Tetragonal SrVO2Se from first principles

SrVO2Se was built from SrNbO2S (P4/mmm; itself made from SrNbO3 by substitution) by replacing S by Se, then replacing Nb by V.

VASP relaxed the cell in LDA, with PBE PAW potentials (O, V_sv, Se, Sr_sv), a 520 eV cutoff, Gaussian smearing of 0.1 eV. A copy was also relaxed with the machine-learned potential PET-OMat-S.

Computing times, on virtual CPUs of a shared server
Method | k-points | One run
LDA (VASP) | 9×9×7 | 44 s on 1 CPU
PET-OMat-S | n/a | under 1 s on 1 CPU
One run is the wall time to compute the 5-atom cell from scratch, at fixed geometry with those k-points, plus any analysis of its bands, orbitals and charges, which differs between methods.

A machine-learned potential finds that this structure, once disturbed, distorts and gains at least 250 meV per atom. The density of states is a broadened average over interpolated bands, and can be 20% or more from the value at the Fermi level itself.

Tetragonal, P4/mmm (No. 123), with a = 3.909 Å, c = 4.847 Å
O 2f (0, 1/2, 0)
Se 1b (0, 0, 1/2)
Sr 1d (1/2, 1/2, 1/2)
V 1a (0, 0, 0)

Property | Method and value
Formation energy (eV/atom) | LDA gives −2.130
Volume per atom (Å³) | LDA gives 14.81, PET-OMat-S gives 16.64
Bulk modulus (GPa) | PET-OMat-S gives 97
Density of states at E_F (states/eV per atom) | LDA gives 0.45
Highest phonon at Γ (cm⁻¹) | LDA gives 413, PET-OMat-S gives 377

It has no band gap in LDA, and the states at the Fermi level are mainly V d.

At 0 K, LDA finds it unstable, with imaginary vibration at the zone centre (down to 197i cm⁻¹).